Relaxed structures: La2Ir4SbAs3

One point defect at a time was put into La2Ir4SbAs3: Sb-on-As antisite (5-fold site); Ir vacancy (site 2 of 3). The perfect cell has 30 atoms. Its lattice was held, and the atoms relaxed.

La2Ir4SbAs3 (P-4m2), relaxed in r2SCAN:
{"group": "P-4m2", "cell": {"a": 4.311, "c": 10.466}, "sites": [["As", "1d", 0, 0, 0.5], ["As", "2g", 0, 0.5, 0.134], ["Ir", "1a", 0, 0, 0], ["Ir", "1b", 0.5, 0.5, 0], ["Ir", "2g", 0, 0.5, 0.3665], ["La", "2g", 0, 0.5, 0.7582], ["Sb", "1c", 0.5, 0.5, 0.5]]}

La2Ir4SbAs3 (P-4m2), relaxed in PBEsol:
{"group": "P-4m2", "cell": {"a": 4.26, "c": 10.487}, "sites": [["As", "1d", 0, 0, 0.5], ["As", "2g", 0, 0.5, 0.1335], ["Ir", "1a", 0, 0, 0], ["Ir", "1b", 0.5, 0.5, 0], ["Ir", "2g", 0, 0.5, 0.3638], ["La", "2g", 0, 0.5, 0.7584], ["Sb", "1c", 0.5, 0.5, 0.5]]}

A neutral Sb-on-As antisite (5-fold site) in La2Ir4SbAs3 (P-4m2), 30-atom cell, relaxed in r2SCAN:
30
Lattice="4.3106 4.3106 0 -8.6212 4.3106 0 0 0 10.4664" pbc="T T T"
Ir -2.255 2.166 0.056
Ir -0.01 4.41 0.056
Ir -6.366 6.455 0.056
Ir -4.301 8.522 0.056
As -6.461 4.305 1.409
As -2.161 4.317 1.409
As 2.155 4.311 1.43
La 0 2.155 2.527
La -4.325 2.168 2.559
La -4.296 6.453 2.559
Ir -6.461 4.302 3.834
Ir -2.16 4.32 3.834
Ir 2.155 4.311 3.857
Sb -2.173 2.165 5.211
As -4.311 4.311 5.23
As -0.001 4.315 5.212
Sb -6.448 6.456 5.211
Sb -2.155 6.466 5.232
As -4.31 8.617 5.212
Ir 0 2.155 6.533
Ir -4.31 6.471 6.617
Ir -0.001 6.461 6.617
La -6.434 4.283 7.916
La -2.188 4.338 7.916
La 2.155 4.311 7.868
As -4.325 2.166 9.045
As -4.297 6.455 9.045
Sb 0 2.155 9.102
Ir -4.311 4.311 10.459
Ir -2.155 6.466 10.461

A neutral Sb-on-As antisite (5-fold site) in La2Ir4SbAs3 (P-4m2), 30-atom cell, relaxed in PBEsol:
30
Lattice="4.2603 4.2603 0 -8.5207 4.2603 0 0 0 10.4869" pbc="T T T"
Ir -2.218 2.141 0.059
Ir -0.01 4.347 0.059
Ir -6.303 6.38 0.059
Ir -4.25 8.434 0.059
As -6.383 4.253 1.408
As -2.138 4.268 1.408
As 2.13 4.26 1.424
La 0 2.13 2.536
La -4.274 2.141 2.557
La -4.247 6.38 2.557
Ir -6.384 4.249 3.815
Ir -2.137 4.271 3.815
Ir 2.13 4.26 3.834
Sb -2.154 2.14 5.219
As -4.26 4.26 5.244
As -0.003 4.265 5.219
Sb -6.366 6.381 5.219
Sb -2.13 6.391 5.246
As -4.258 8.516 5.219
Ir 0 2.13 6.556
Ir -4.259 6.397 6.665
Ir -0.001 6.384 6.665
La -6.357 4.232 7.934
La -2.164 4.289 7.934
La 2.13 4.26 7.886
As -4.27 2.137 9.074
Sb 0 2.13 9.105
As -4.25 6.384 9.074
Ir -4.26 4.26 10.481
Ir -2.13 6.391 10.483

A neutral Ir vacancy (site 2 of 3) in La2Ir4SbAs3 (P-4m2), 30-atom cell, relaxed in r2SCAN:
{"group": "C222", "cell": {"a": 6.096, "b": 18.288, "c": 10.466}, "sites": [["As", "2d", 0, 0, 0.5], ["As", "4h", 0, 0.3336, 0.5], ["As", "4k", 0.25, 0.25, 0.1358], ["As", "8l", 0.2437, 0.4158, 0.8753], ["Ir", "2a", 0, 0, 0], ["Ir", "4g", 0, 0.1643, 0], ["Ir", "4g", 0, 0.3257, 0], ["Ir", "4k", 0.25, 0.25, 0.3691], ["Ir", "8l", 0.2493, 0.0824, 0.6386], ["La", "4k", 0.25, 0.25, 0.7551], ["La", "8l", 0.2469, 0.0816, 0.2354], ["Sb", "2c", 0, 0.5, 0.5], ["Sb", "4h", 0, 0.1647, 0.5]]}

A neutral Ir vacancy (site 2 of 3) in La2Ir4SbAs3 (P-4m2), 30-atom cell, relaxed in PBEsol:
{"group": "C222", "cell": {"a": 6.025, "b": 18.075, "c": 10.487}, "sites": [["As", "2d", 0, 0, 0.5], ["As", "4h", 0, 0.3337, 0.5], ["As", "4k", 0.25, 0.25, 0.135], ["As", "8l", 0.2403, 0.417, 0.8764], ["Ir", "2a", 0, 0, 0], ["Ir", "4g", 0, 0.1642, 0], ["Ir", "4g", 0, 0.3266, 0], ["Ir", "4k", 0.25, 0.25, 0.3661], ["Ir", "8l", 0.2494, 0.0826, 0.6417], ["La", "4k", 0.25, 0.25, 0.7565], ["La", "8l", 0.2454, 0.0819, 0.2362], ["Sb", "2c", 0, 0.5, 0.5], ["Sb", "4h", 0, 0.1648, 0.5]]}
